TaNb2MoCo8 (R3m)

The starting structure is that of NbCo2 (Fd-3m), with 1/4 of the Nb replaced by Ta and 1/4 of the Nb replaced by Mo in one ordered arrangement.

How was it computed?
PBEsol: plane-wave DFT (VASP), gave the structure
MACE-MPA-0: machine-learned potential, relaxed for itself

Computing times, on virtual CPUs of a shared server
Method | k-points | One run
PBEsol (VASP) | 7×7×7 | 2.8 min on 16 CPUs
MACE-MPA-0 | n/a | under 1 s on 1 CPU
One run is the wall time to compute the 12-atom cell from scratch, at fixed geometry with those k-points, plus any analysis of its bands, orbitals and charges, which differs between methods.

The density of states is a broadened average over interpolated bands, and can be 20% or more from the value at the Fermi level itself. The spins were started parallel, and another order may lie lower. The k-mesh alone can make changes of about 3% in the density of states, so its trend here is hardly resolved.

Where are the atoms?
The crystal is trigonal (R3m). Its primitive cell in fractional coordinates:
a, b, c = 4.676, 4.676, 8.103 Å; α, β, γ = 106.77°, 90°, 60°
Co 0.9389 0.6271 0.6883
Co 0.434 0.6271 0.6883
Co 0.6882 0.6235 0.9353
Co 0.9389 0.1222 0.6883
Co 0.4371 0.6208 0.1837
Co 0.9421 0.6208 0.1837
Co 0.1884 0.6232 0.4348
Co 0.4371 0.1258 0.1837
Nb 0.9934 0.0132 0.0198
Nb 0.5062 0.9876 0.4814
Mo 0.8679 0.2642 0.3963
Ta 0.3778 0.2445 0.8667

What does the calculation predict?
Property | PBEsol | MACE-MPA-0
Formation energy (eV/atom) | −0.169 | −0.132
Spin moment per atom (μB) | 0.05 | n/a
Volume per atom (Å³) | 12.06 | 12.62
Bulk modulus (GPa) | n/a | 225
Density of states within 0.4 eV of E_F (states/eV per atom) | 1.48 | n/a

It has no band gap in PBEsol, and the states at the Fermi level are mainly Co d. With 10×10×10 k-points in place of 7×7×7, PBEsol gives a spin moment per atom of 0.09 μB.

What is known of its stability?
At 0 K, MACE-MPA-0 finds no imaginary vibration in a supercell of 48 atoms.